Relaxed structures: Sb2Te3

In Sb2Te3 at 2 GPa, every Te atom was replaced by S or Se. Each began in the structure of Sb2Te3, and the atoms and the lattice relaxed at 2 GPa within its symmetry.

Sb2S3 (C2/m), at 2 GPa, relaxed in PBE+D3(BJ) (VASP):
{"group": "C2/m", "cell": {"a": 13.789, "b": 3.772, "c": 8.543, "beta": 94.53}, "sites": [["S", "4i", 0.0662, 0.5, 0.3609], ["S", "4i", 0.1437, 0.5, 0.9923], ["S", "4i", 0.1658, 0, 0.6354], ["Sb", "4i", 0.0186, 0, 0.7946], ["Sb", "4i", 0.2321, 0, 0.2056]]}

Sb2Se3 (C2/m), at 2 GPa, relaxed in PBE+D3(BJ) (VASP):
{"group": "C2/m", "cell": {"a": 14.183, "b": 3.929, "c": 8.851, "beta": 94.07}, "sites": [["Sb", "4i", 0.0195, 0, 0.7933], ["Sb", "4i", 0.23, 0, 0.2055], ["Se", "4i", 0.0697, 0.5, 0.3688], ["Se", "4i", 0.1386, 0.5, 0.9942], ["Se", "4i", 0.1689, 0, 0.6254]]}
